Relaxed structures: GeSi3

In GeSi3, a fraction x of the Si atoms was replaced by Sn. Every composition used one cell of 8 atoms with 6 of these sites, and the atoms and the lattice relaxed.

GeSi3 (Cmme), relaxed in SOGGA (VASP):
{"group": "Cmme", "cell": {"a": 3.865, "b": 9.416, "c": 9.525}, "sites": [["Ge", "4g", 0, 0.25, 0.4245], ["Si", "4g", 0, 0.25, 0.0695], ["Si", "8m", 0, 0.0701, 0.2433]]}

GeSi3 (Cmme), relaxed in HSE06 (our DFT code):
{"group": "Cmme", "cell": {"a": 3.881, "b": 9.455, "c": 9.566}, "sites": [["Ge", "4g", 0, 0.25, 0.4243], ["Si", "4g", 0, 0.25, 0.0696], ["Si", "8m", 0, 0.0701, 0.2432]]}

GeSi3 (Cmme), relaxed in HISS (our DFT code):
{"group": "Cmme", "cell": {"a": 3.865, "b": 9.41, "c": 9.517}, "sites": [["Ge", "4g", 0, 0.25, 0.4248], ["Si", "4g", 0, 0.25, 0.0697], ["Si", "8m", 0, 0.0702, 0.2439]]}

Ge2SnSi5 (Cm), relaxed in r2SCAN (our DFT code):
{"group": "Cm", "cell": {"a": 9.828, "b": 3.979, "c": 9.684, "beta": 90.05}, "sites": [["Ge", "2a", 0.243, 0.5, 0.5819], ["Ge", "2a", 0.2485, 0, 0.4364], ["Si", "2a", 0.0616, 0.5, 0.7569], ["Si", "2a", 0.0939, 0, 0.2439], ["Si", "2a", 0.2434, 0.5, 0.9236], ["Si", "2a", 0.2471, 0, 0.0574], ["Si", "2a", 0.4244, 0.5, 0.7567], ["Sn", "2a", 0.4381, 0, 0.2432]]}

Ge2SnSi5 (Cm), relaxed in PBEsol (our DFT code):
{"group": "Cm", "cell": {"a": 9.812, "b": 3.972, "c": 9.666, "beta": 90.03}, "sites": [["Ge", "2a", 0.243, 0.5, 0.5825], ["Ge", "2a", 0.2486, 0, 0.4364], ["Si", "2a", 0.0614, 0.5, 0.7575], ["Si", "2a", 0.0941, 0, 0.2436], ["Si", "2a", 0.2434, 0.5, 0.9235], ["Si", "2a", 0.2471, 0, 0.0569], ["Si", "2a", 0.4246, 0.5, 0.7571], ["Sn", "2a", 0.4379, 0, 0.2425]]}

Ge2SnSi5 (Cm), relaxed in HSE06 (our DFT code):
{"group": "Cm", "cell": {"a": 9.822, "b": 3.979, "c": 9.689, "beta": 90.03}, "sites": [["Ge", "2a", 0.2431, 0.5, 0.582], ["Ge", "2a", 0.2485, 0, 0.436], ["Si", "2a", 0.0619, 0.5, 0.7572], ["Si", "2a", 0.0935, 0, 0.2436], ["Si", "2a", 0.2434, 0.5, 0.9238], ["Si", "2a", 0.2473, 0, 0.0576], ["Si", "2a", 0.4243, 0.5, 0.757], ["Sn", "2a", 0.4379, 0, 0.2429]]}

GeSn2Si (Cm), relaxed in r2SCAN (our DFT code):
{"group": "Cm", "cell": {"a": 10.737, "b": 4.285, "c": 10.288, "beta": 90.08}, "sites": [["Ge", "2a", 0.2436, 0.5, 0.4428], ["Ge", "2a", 0.2487, 0, 0.5719], ["Si", "2a", 0.0851, 0, 0.7372], ["Si", "2a", 0.2429, 0.5, 0.0725], ["Sn", "2a", 0.0733, 0.5, 0.2541], ["Sn", "2a", 0.2489, 0, 0.9295], ["Sn", "2a", 0.4127, 0.5, 0.2541], ["Sn", "2a", 0.4447, 0, 0.738]]}

GeSn2Si (Cm), relaxed in PBEsol (our DFT code):
{"group": "Cm", "cell": {"a": 10.725, "b": 4.274, "c": 10.239, "beta": 90.07}, "sites": [["Ge", "2a", 0.2435, 0.5, 0.4431], ["Ge", "2a", 0.2488, 0, 0.5721], ["Si", "2a", 0.0848, 0, 0.7374], ["Si", "2a", 0.243, 0.5, 0.0724], ["Sn", "2a", 0.0734, 0.5, 0.2539], ["Sn", "2a", 0.2491, 0, 0.929], ["Sn", "2a", 0.4126, 0.5, 0.2541], ["Sn", "2a", 0.4448, 0, 0.738]]}

GeSn2Si (Cm), relaxed in SOGGA (VASP):
{"group": "Cm", "cell": {"a": 10.684, "b": 4.256, "c": 10.192, "beta": 90.08}, "sites": [["Ge", "2a", 0.2436, 0.5, 0.4435], ["Ge", "2a", 0.2488, 0, 0.572], ["Si", "2a", 0.0848, 0, 0.7373], ["Si", "2a", 0.2429, 0.5, 0.0723], ["Sn", "2a", 0.0736, 0.5, 0.2542], ["Sn", "2a", 0.2491, 0, 0.9289], ["Sn", "2a", 0.4124, 0.5, 0.2542], ["Sn", "2a", 0.4449, 0, 0.7377]]}

GeSn2Si (Cm), relaxed in HSE06 (our DFT code):
{"group": "Cm", "cell": {"a": 10.716, "b": 4.279, "c": 10.295, "beta": 90.07}, "sites": [["Ge", "2a", 0.2437, 0.5, 0.4422], ["Ge", "2a", 0.2488, 0, 0.572], ["Si", "2a", 0.085, 0, 0.7379], ["Si", "2a", 0.2431, 0.5, 0.0724], ["Sn", "2a", 0.0734, 0.5, 0.2537], ["Sn", "2a", 0.2488, 0, 0.9296], ["Sn", "2a", 0.413, 0.5, 0.2537], ["Sn", "2a", 0.4442, 0, 0.7386]]}

GeSn2Si (Cm), relaxed in HISS (our DFT code):
{"group": "Cm", "cell": {"a": 10.646, "b": 4.249, "c": 10.228, "beta": 90.06}, "sites": [["Ge", "2a", 0.2439, 0.5, 0.4423], ["Ge", "2a", 0.2487, 0, 0.5717], ["Si", "2a", 0.0847, 0, 0.7377], ["Si", "2a", 0.2433, 0.5, 0.0725], ["Sn", "2a", 0.0735, 0.5, 0.2541], ["Sn", "2a", 0.2488, 0, 0.9295], ["Sn", "2a", 0.4132, 0.5, 0.254], ["Sn", "2a", 0.4439, 0, 0.7382]]}

Ge2Sn5Si (Cmm2), relaxed in r2SCAN (our DFT code):
{"group": "Cmm2", "cell": {"a": 4.386, "b": 11.115, "c": 10.401}, "sites": [["Ge", "2a", 0, 0, 0.5639], ["Ge", "2b", 0, 0.5, 0.4393], ["Si", "2a", 0, 0, 0.9212], ["Sn", "2b", 0, 0.5, 0.0596], ["Sn", "4e", 0, 0.1716, 0.7464], ["Sn", "4e", 0, 0.3263, 0.2616]]}

Ge2Sn5Si (Cmm2), relaxed in PBEsol (our DFT code):
{"group": "Cmm2", "cell": {"a": 4.378, "b": 11.102, "c": 10.332}, "sites": [["Ge", "2a", 0, 0, 0.5637], ["Ge", "2b", 0, 0.5, 0.4398], ["Si", "2a", 0, 0, 0.921], ["Sn", "2b", 0, 0.5, 0.0596], ["Sn", "4e", 0, 0.1717, 0.7464], ["Sn", "4e", 0, 0.3263, 0.2616]]}

Ge2Sn5Si (Cmm2), relaxed in HSE06 (our DFT code):
{"group": "Cmm2", "cell": {"a": 4.373, "b": 11.083, "c": 10.436}, "sites": [["Ge", "2a", 0, 0, 0.5647], ["Ge", "2b", 0, 0.5, 0.4386], ["Si", "2a", 0, 0, 0.9214], ["Sn", "2b", 0, 0.5, 0.0597], ["Sn", "4e", 0, 0.1714, 0.7469], ["Sn", "4e", 0, 0.3265, 0.2609]]}

GeSn3 (Cmme), relaxed in r2SCAN (our DFT code):
{"group": "Cmme", "cell": {"a": 4.503, "b": 11.219, "c": 10.735}, "sites": [["Ge", "4g", 0, 0.25, 0.4417], ["Sn", "4g", 0, 0.25, 0.0781], ["Sn", "8m", 0, 0.0746, 0.2715]]}

GeSn3 (Cmme), relaxed in PBEsol (our DFT code):
{"group": "Cmme", "cell": {"a": 4.492, "b": 11.195, "c": 10.662}, "sites": [["Ge", "4g", 0, 0.25, 0.4424], ["Sn", "4g", 0, 0.25, 0.0785], ["Sn", "8m", 0, 0.0745, 0.2719]]}

GeSn3 (Cmme), relaxed in SOGGA (VASP):
{"group": "Cmme", "cell": {"a": 4.474, "b": 11.152, "c": 10.594}, "sites": [["Ge", "4g", 0, 0.25, 0.4429], ["Sn", "4g", 0, 0.25, 0.0787], ["Sn", "8m", 0, 0.0745, 0.2725]]}

GeSn3 (Cmme), relaxed in HSE06 (our DFT code):
{"group": "Cmme", "cell": {"a": 4.481, "b": 11.2, "c": 10.782}, "sites": [["Ge", "4g", 0, 0.25, 0.4403], ["Sn", "4g", 0, 0.25, 0.0779], ["Sn", "8m", 0, 0.0749, 0.2703]]}

GeSn3 (Cmme), relaxed in HISS (our DFT code):
{"group": "Cmme", "cell": {"a": 4.444, "b": 11.112, "c": 10.715}, "sites": [["Ge", "4g", 0, 0.25, 0.4401], ["Sn", "4g", 0, 0.25, 0.0777], ["Sn", "8m", 0, 0.0749, 0.2702]]}
